Relaxed structures: Sc3BPb

In Sc3BPb, every Pb atom was replaced by In, Sn or Tl. Each began in the structure of Sc3BPb, and the atoms and the lattice relaxed within its symmetry.

Sc3BPb (Pm-3m), relaxed in LDA (GPAW):
{"group": "Pm-3m", "cell": {"a": 4.573}, "sites": [["B", "1b", 0.5, 0.5, 0.5], ["Pb", "1a", 0, 0, 0], ["Sc", "3c", 0, 0.5, 0.5]]}

Sc3BPb (Pm-3m), relaxed in LAK (VASP):
{"group": "Pm-3m", "cell": {"a": 4.732}, "sites": [["B", "1b", 0.5, 0.5, 0.5], ["Pb", "1a", 0, 0, 0], ["Sc", "3c", 0, 0.5, 0.5]]}

Sc3BPb (Pm-3m), relaxed in optB88-vdW (CP2K):
{"group": "Pm-3m", "cell": {"a": 4.674}, "sites": [["B", "1b", 0.5, 0.5, 0.5], ["Pb", "1a", 0, 0, 0], ["Sc", "3c", 0, 0.5, 0.5]]}

Sc3BIn (Pm-3m), relaxed in LDA (GPAW):
{"group": "Pm-3m", "cell": {"a": 4.578}, "sites": [["B", "1b", 0.5, 0.5, 0.5], ["In", "1a", 0, 0, 0], ["Sc", "3c", 0, 0.5, 0.5]]}

Sc3BIn (Pm-3m), relaxed in optB88-vdW (CP2K):
{"group": "Pm-3m", "cell": {"a": 4.67}, "sites": [["B", "1b", 0.5, 0.5, 0.5], ["In", "1a", 0, 0, 0], ["Sc", "3c", 0, 0.5, 0.5]]}

Sc3BSn (Pm-3m), relaxed in PBEsol (VASP):
{"group": "Pm-3m", "cell": {"a": 4.604}, "sites": [["B", "1b", 0.5, 0.5, 0.5], ["Sc", "3c", 0, 0.5, 0.5], ["Sn", "1a", 0, 0, 0]]}

Sc3BSn (Pm-3m), relaxed in LDA (GPAW):
{"group": "Pm-3m", "cell": {"a": 4.55}, "sites": [["B", "1b", 0.5, 0.5, 0.5], ["Sc", "3c", 0, 0.5, 0.5], ["Sn", "1a", 0, 0, 0]]}

Sc3BSn (Pm-3m), relaxed in optB88-vdW (CP2K):
{"group": "Pm-3m", "cell": {"a": 4.649}, "sites": [["B", "1b", 0.5, 0.5, 0.5], ["Sc", "3c", 0, 0.5, 0.5], ["Sn", "1a", 0, 0, 0]]}

Sc3BTl (Pm-3m), relaxed in PBEsol (VASP):
{"group": "Pm-3m", "cell": {"a": 4.635}, "sites": [["B", "1b", 0.5, 0.5, 0.5], ["Sc", "3c", 0, 0.5, 0.5], ["Tl", "1a", 0, 0, 0]]}

Sc3BTl (Pm-3m), relaxed in LDA (GPAW):
{"group": "Pm-3m", "cell": {"a": 4.574}, "sites": [["B", "1b", 0.5, 0.5, 0.5], ["Sc", "3c", 0, 0.5, 0.5], ["Tl", "1a", 0, 0, 0]]}

Sc3BTl (Pm-3m), relaxed in LAK (VASP):
{"group": "Pm-3m", "cell": {"a": 4.73}, "sites": [["B", "1b", 0.5, 0.5, 0.5], ["Sc", "3c", 0, 0.5, 0.5], ["Tl", "1a", 0, 0, 0]]}

Sc3BTl (Pm-3m), relaxed in optB88-vdW (CP2K):
{"group": "Pm-3m", "cell": {"a": 4.673}, "sites": [["B", "1b", 0.5, 0.5, 0.5], ["Sc", "3c", 0, 0.5, 0.5], ["Tl", "1a", 0, 0, 0]]}

Sc3BSn (Pm-3m), held on the lattice of Sc3BPb, relaxed in PBEsol (VASP):
{"group": "Pm-3m", "cell": {"a": 4.63}, "sites": [["B", "1b", 0.5, 0.5, 0.5], ["Sc", "3c", 0, 0.5, 0.5], ["Sn", "1a", 0, 0, 0]]}

Sc3BSn (Pm-3m), held on the lattice of Sc3BPb, relaxed in LDA (GPAW):
{"group": "Pm-3m", "cell": {"a": 4.572}, "sites": [["B", "1b", 0.5, 0.5, 0.5], ["Sc", "3c", 0, 0.5, 0.5], ["Sn", "1a", 0, 0, 0]]}

Sc3BSn (Pm-3m), held on the lattice of Sc3BPb, relaxed in optB88-vdW (CP2K):
{"group": "Pm-3m", "cell": {"a": 4.674}, "sites": [["B", "1b", 0.5, 0.5, 0.5], ["Sc", "3c", 0, 0.5, 0.5], ["Sn", "1a", 0, 0, 0]]}
